Relaxed structures: SiO2

A uniaxial stress strained SiO2 along [11-20]. Positive strain is tensile. The atoms and the rest of the lattice relaxed, so that the only stress is the imposed one.

SiO2 (P6422), -1% uniaxial strain along [11-20], relaxed in r2SCAN (VASP):
{"group": "C222", "cell": {"a": 5.011, "b": 8.779, "c": 5.573}, "sites": [["O", "4g", 0, 0.2078, 0], ["O", "8l", 0.188, 0.3956, 0.3338], ["Si", "2c", 0, 0.5, 0.5], ["Si", "4k", 0.25, 0.25, 0.1677]]}

SiO2 (P6422), -1% uniaxial strain along [11-20], relaxed in PBEsol (VASP):
{"group": "C222", "cell": {"a": 5.035, "b": 8.82, "c": 5.596}, "sites": [["O", "4g", 0, 0.2073, 0], ["O", "8l", 0.1887, 0.3958, 0.3338], ["Si", "2c", 0, 0.5, 0.5], ["Si", "4k", 0.25, 0.25, 0.1677]]}

SiO2 (P6422), -0.5% uniaxial strain along [11-20], relaxed in r2SCAN (VASP):
{"group": "C222", "cell": {"a": 5.037, "b": 8.773, "c": 5.559}, "sites": [["O", "4g", 0, 0.2082, 0], ["O", "8l", 0.1876, 0.3957, 0.3336], ["Si", "2c", 0, 0.5, 0.5], ["Si", "4k", 0.25, 0.25, 0.1672]]}

SiO2 (P6422), -0.5% uniaxial strain along [11-20], relaxed in PBEsol (VASP):
{"group": "C222", "cell": {"a": 5.061, "b": 8.815, "c": 5.581}, "sites": [["O", "4g", 0, 0.2077, 0], ["O", "8l", 0.1884, 0.3959, 0.3336], ["Si", "2c", 0, 0.5, 0.5], ["Si", "4k", 0.25, 0.25, 0.1672]]}

SiO2 (P6422), +0.5% uniaxial strain along [11-20], relaxed in r2SCAN (VASP):
{"group": "C222", "cell": {"a": 5.087, "b": 8.762, "c": 5.53}, "sites": [["O", "4h", 0, 0.2088, 0.5], ["O", "8l", 0.1869, 0.3958, 0.8331], ["Si", "2b", 0, 0.5, 0], ["Si", "4k", 0.25, 0.25, 0.6661]]}

SiO2 (P6422), +0.5% uniaxial strain along [11-20], relaxed in PBEsol (VASP):
{"group": "C222", "cell": {"a": 5.112, "b": 8.804, "c": 5.552}, "sites": [["O", "4h", 0, 0.2083, 0.5], ["O", "8l", 0.1876, 0.3961, 0.8331], ["Si", "2b", 0, 0.5, 0], ["Si", "4k", 0.25, 0.25, 0.6661]]}

SiO2 (P6422), +1% uniaxial strain along [11-20], relaxed in r2SCAN (VASP):
{"group": "C222", "cell": {"a": 5.113, "b": 8.756, "c": 5.515}, "sites": [["O", "4h", 0, 0.209, 0.5], ["O", "8l", 0.1865, 0.3959, 0.8329], ["Si", "2b", 0, 0.5, 0], ["Si", "4k", 0.25, 0.25, 0.6656]]}

SiO2 (P6422), +1% uniaxial strain along [11-20], relaxed in PBEsol (VASP):
{"group": "C222", "cell": {"a": 5.137, "b": 8.798, "c": 5.537}, "sites": [["O", "4h", 0, 0.2086, 0.5], ["O", "8l", 0.1872, 0.3962, 0.8329], ["Si", "2b", 0, 0.5, 0], ["Si", "4k", 0.25, 0.25, 0.6656]]}

SiO2 (P6422), +1% uniaxial strain along [11-20], other dimensions held, relaxed in r2SCAN (VASP):
{"group": "C222", "cell": {"a": 5.113, "b": 8.768, "c": 5.544}, "sites": [["O", "4h", 0, 0.2095, 0.5], ["O", "8l", 0.1858, 0.3956, 0.8329], ["Si", "2b", 0, 0.5, 0], ["Si", "4k", 0.25, 0.25, 0.6657]]}

SiO2 (P6422), +1% uniaxial strain along [11-20], other dimensions held, relaxed in PBEsol (VASP):
{"group": "C222", "cell": {"a": 5.137, "b": 8.809, "c": 5.566}, "sites": [["O", "4h", 0, 0.2091, 0.5], ["O", "8l", 0.1865, 0.3959, 0.833], ["Si", "2b", 0, 0.5, 0], ["Si", "4k", 0.25, 0.25, 0.6657]]}
